Relaxed structures: Zr2IrPtCu2Al2

In Zr2IrPtCu2Al2, every Zr atom was replaced by Hf or Ta. Each began in the structure of Zr2IrPtCu2Al2, and the atoms and the lattice relaxed within its symmetry.

Ta2IrPtCu2Al2 (P-4m2), relaxed in PBEsol:
{"group": "P-4m2", "cell": {"a": 4.368, "c": 6.128}, "sites": [["Al", "2g", 0, 0.5, 0.7496], ["Cu", "1b", 0.5, 0.5, 0], ["Cu", "1d", 0, 0, 0.5], ["Ir", "1a", 0, 0, 0], ["Pt", "1c", 0.5, 0.5, 0.5], ["Ta", "2g", 0, 0.5, 0.2454]]}

Ta2IrPtCu2Al2 (P-4m2), held on the lattice of Zr2IrPtCu2Al2, relaxed in r2SCAN:
{"group": "P-4m2", "cell": {"a": 4.47, "c": 6.292}, "sites": [["Al", "2g", 0, 0.5, 0.749], ["Cu", "1b", 0.5, 0.5, 0], ["Cu", "1d", 0, 0, 0.5], ["Ir", "1a", 0, 0, 0], ["Pt", "1c", 0.5, 0.5, 0.5], ["Ta", "2g", 0, 0.5, 0.244]]}

Ta2IrPtCu2Al2 (P-4m2), held on the lattice of Zr2IrPtCu2Al2, relaxed in PBEsol:
{"group": "P-4m2", "cell": {"a": 4.447, "c": 6.262}, "sites": [["Al", "2g", 0, 0.5, 0.7493], ["Cu", "1b", 0.5, 0.5, 0], ["Cu", "1d", 0, 0, 0.5], ["Ir", "1a", 0, 0, 0], ["Pt", "1c", 0.5, 0.5, 0.5], ["Ta", "2g", 0, 0.5, 0.2441]]}
